Pd5Ni4 (I4/mmm)

Pd5Ni4 was derived from Fe5Ni4 (I4/mmm) by replacing Fe by Mo, then replacing Mo by Pd.

PBEsol: plane-wave DFT (VASP), gave the structure
r2SCAN: meta-GGA DFT (VASP), at the PBEsol geometry

Computing times, on virtual CPUs of a shared AMD EPYC server
Method | k-points | One run
PBEsol (VASP) | 9×9×9 | 3.1 min on 8 CPUs
r2SCAN (VASP) | 9×9×9 | 6.4 min on 16 CPUs
One run is the wall time to compute the 9-atom cell from scratch, at fixed geometry with those k-points, plus any analysis of its bands, orbitals and charges, which differs between methods.

The density of states is a broadened average over interpolated bands, and can be 20% or more from the value at the Fermi level itself. Bulk Pd5Ni4 was computed with parallel spins. At its relaxed geometry under PBEsol, one antiparallel start ends about 75 meV per magnetic atom higher, and no other order was tried.

Tetragonal, I4/mmm (No. 139), with a = 7.966 Å, c = 3.647 Å
Pd 2a (0, 0, 0), 8i (0, 0.326, 0)
Ni 8h (0.332, 0.332, 0)

Formation energy (eV/atom): PBEsol gives 0.042
Spin moment per atom (μB): PBEsol gives 0.51, r2SCAN gives 0.57
Volume per atom (Å³): PBEsol gives 12.86
Density of states at E_F (states/eV per atom): PBEsol gives 1.61, r2SCAN gives 1.19

It has no band gap in PBEsol, and the states at the Fermi level are mainly Ni d and Pd d. The machine-learned potential SevenNet-0 has no result, as it relaxes the parent to another structure. The force field EAM has no result, as it relaxes the parent to another structure.

In PBEsol it is unstable against its elements.